Crystal record: PbMnTiO4 (I4mm)

PbMnTiO4 was modelled from SrCuTiO4 (I4mm; itself made from La2CuO4 by substitution) by replacing Sr by Pb, then replacing Cu by Mn.

We optimised the atoms and lattice with plane-wave rev-vdW-DF2 in VASP, keeping the symmetry. We then ran LDA+U (GPAW; U = 5.0 eV on Cu 3d, U = 3.9 eV on Mn 3d) on the result.

Computing times, on virtual CPUs of a shared server
Method | k-points | One run
rev-vdW-DF2 (VASP) | 10×10×10 | 2.3 min on 16 CPUs
One run is the wall time to compute the 7-atom cell from scratch, at fixed geometry with those k-points, plus any analysis of its bands, orbitals and charges, which differs between methods.

A machine-learned potential finds that this structure, once disturbed, distorts and gains at least 291 meV per atom. The density of states is a broadened average over interpolated bands, and can be 20% or more from the value at the Fermi level itself. The orbitals' densities at the program's own Fermi level add up to more than the rev-vdW-DF2 density of states. Two such values in three are over 10% too low, and some by half. rev-vdW-DF2 often misses the gap of magnetic compounds like this one. The formation energy's elemental references include antiferromagnetic fcc Mn. The spins were started parallel, and another order may lie lower.

{"space_group": "I4mm (No. 107)", "abc_angstrom": [3.62, 3.62, 13.534], "angles": [90, 90, 90], "sites": [["O", "4b", 0, 0.5, 0.0378], ["O", "4b", 0, 0.5, 0.2175], ["Ti", "2a", 0, 0, 0.6485], ["Mn", "2a", 0, 0, 0.0098], ["Pb", "2a", 0, 0, 0.3312]]}

Method | Formation energy (eV/atom) | Spin moment per atom (μB) | Volume per atom (Å³) | Density of states at E_F (states/eV per atom)
rev-vdW-DF2 | −1.956 | 0.43 | 12.67 | 0.21
LDA+U | n/a | 0.45 | n/a | 0.34

It has no band gap in rev-vdW-DF2, and the states at the Fermi level are mainly Ti d and Mn d.